Monoclinic Sn4PbCdSe6 from first principles

This crystal was built from Sn5HgSe6 (C2/m) by replacing 20% of the Sn by Pb in an ordered pattern, then replacing Hg by Cd.

VASP relaxed the cell in r2SCAN, with PBE PAW potentials (Se, Cd, Sn_d, Pb_d), a 450 eV cutoff, Gaussian smearing of 0.1 eV. That geometry also served for the hybrid HSE06 (VASP). A copy was also relaxed with PBEsol (VASP).

Computing times, on virtual CPUs of a shared Intel Xeon server
Method | k-points | One run
r2SCAN (VASP) | 6×6×5 | 4.5 min on 16 CPUs
PBEsol (VASP) | 6×6×5 | 4.1 min on 4 CPUs
TPSS (VASP) | 6×6×5 | 2.3 min on 16 CPUs
MS-B86bl (VASP) | 6×6×5 | 2.9 min on 12 CPUs
HSE06 (VASP) | 3×3×3 | 14 min on 16 CPUs
One run is the wall time to compute the 12-atom cell from scratch, at fixed geometry with those k-points, plus any analysis of its bands, orbitals and charges, which differs between methods.

Spin-orbit coupling is left out of the properties listed below, though the crystal holds Pb. Optical values are for the mean permittivity over polarisations, from direct transitions, broadened by 0.1 eV or more, and lack excitons, local fields and phonons. They have a k-mesh of their own (8×8×8), which can leave them a few per cent off. For HSE06 they come from the transitions of r2SCAN, all moved by the difference between the direct gaps, which can jump by a few tenths of an eV where that gap changes its k-point or its bands. The onset of absorption is not the band gap. In tests on known crystals, it was typically 23% too low in PBEsol and 8% too low in r2SCAN, but 9% too high with the hybrid HSE06.

Property | r2SCAN | HSE06 | PBEsol
Band gap (eV) | 0.34 | 0.47 | 0.00
Formation energy (eV/atom) | −0.486 | n/a | −0.456
Volume per atom (Å³) | 27.15 | n/a | 26.12
Onset of strong absorption (10 per μm), in eV | 1.19 | 1.31 | n/a
Reflectance at 589 nm (%) | 54.7 | 53.5 | 59.9
Refractive index at 589 nm | 4.91 | 5.04 | 4.67

In r2SCAN the valence edge is mainly Se p and Sn s; the conduction edge is mainly Sn p and Se s.

At 0 K, the machine-learned potential MACE-MPA-0 finds no imaginary vibration at the zone centre.

data_Sn4PbCdSe6
_symmetry_space_group_name_H-M 'C2/m'
_symmetry_Int_Tables_number 12
_cell_length_a 7.381
_cell_length_b 12.644
_cell_length_c 7.394
_cell_angle_alpha 90
_cell_angle_beta 109.21
_cell_angle_gamma 90
loop_
_atom_site_label
_atom_site_fract_x
_atom_site_fract_y
_atom_site_fract_z
Se1 0.2339 0 0.7457
Se2 0.2344 0.162 0.2344
Pb1 0 0.5 0.5
Sn1 0 0.3291 0
Sn2 0 0.1612 0.5
Cd1 0 0 0